Relaxed structures: Ta3NbRu3Co

Shear strain was applied to Ta3NbRu3Co between [100] and [001]. The strain is the decrease of the right angle between them, in hundredths of a radian. Indices refer to the conventional cell of the ordered crystal (Amm2). Only the atoms relaxed in the strained cells.

Ta3NbRu3Co (Amm2), +1.5% shear strain between [100] and [001], relaxed in r2SCAN (VASP):
{"group": "Cm", "cell": {"a": 9.137, "b": 8.777, "c": 3.074, "beta": 90.86}, "sites": [["Co", "2a", 0.2105, 0.5, 0.51], ["Nb", "2a", 0.4948, 0.5, 0.9926], ["Ru", "2a", 0.2533, 0, 0.4989], ["Ru", "4b", 0.0124, 0.2533, 0.4973], ["Ta", "2a", 0.4952, 0, 0.9996], ["Ta", "4b", 0.2608, 0.269, 0.0022]]}

Ta3NbRu3Co (Amm2), +3% shear strain between [100] and [001], relaxed in r2SCAN (VASP):
{"group": "Cm", "cell": {"a": 9.138, "b": 8.777, "c": 3.074, "beta": 91.72}, "sites": [["Co", "2a", 0.2107, 0.5, 0.5194], ["Nb", "2a", 0.4947, 0.5, 0.9852], ["Ru", "2a", 0.2529, 0, 0.4981], ["Ru", "4b", 0.0125, 0.2533, 0.4946], ["Ta", "2a", 0.4953, 0, 0.9991], ["Ta", "4b", 0.2607, 0.2688, 0.0045]]}

Ta3NbRu3Co (Amm2), +3% shear strain between [100] and [001], relaxed in PBEsol (VASP):
{"group": "Cm", "cell": {"a": 9.091, "b": 8.757, "c": 3.037, "beta": 91.72}, "sites": [["Co", "2a", 0.2134, 0.5, 0.5126], ["Nb", "2a", 0.4928, 0.5, 0.9871], ["Ru", "2a", 0.2494, 0, 0.4997], ["Ru", "4b", 0.0139, 0.2542, 0.496], ["Ta", "2a", 0.494, 0, 0.9987], ["Ta", "4b", 0.2614, 0.2674, 0.005]]}

Ta3NbRu3Co (Amm2), +4.5% shear strain between [100] and [001], relaxed in r2SCAN (VASP):
{"group": "Cm", "cell": {"a": 9.139, "b": 8.777, "c": 3.074, "beta": 92.58}, "sites": [["Co", "2a", 0.2111, 0.5, 0.5287], ["Nb", "2a", 0.4944, 0.5, 0.9778], ["Ru", "2a", 0.2523, 0, 0.4975], ["Ru", "4b", 0.0128, 0.2533, 0.4918], ["Ta", "2a", 0.4954, 0, 0.9985], ["Ta", "4b", 0.2607, 0.2683, 0.0069]]}

Ta3NbRu3Co (Amm2), +4.5% shear strain between [100] and [001], relaxed in PBEsol (VASP):
{"group": "Cm", "cell": {"a": 9.092, "b": 8.757, "c": 3.037, "beta": 92.58}, "sites": [["Co", "2a", 0.2137, 0.5, 0.5196], ["Nb", "2a", 0.4926, 0.5, 0.9803], ["Ru", "2a", 0.2488, 0, 0.4995], ["Ru", "4b", 0.0141, 0.2542, 0.4937], ["Ta", "2a", 0.4941, 0, 0.9979], ["Ta", "4b", 0.2613, 0.267, 0.0076]]}
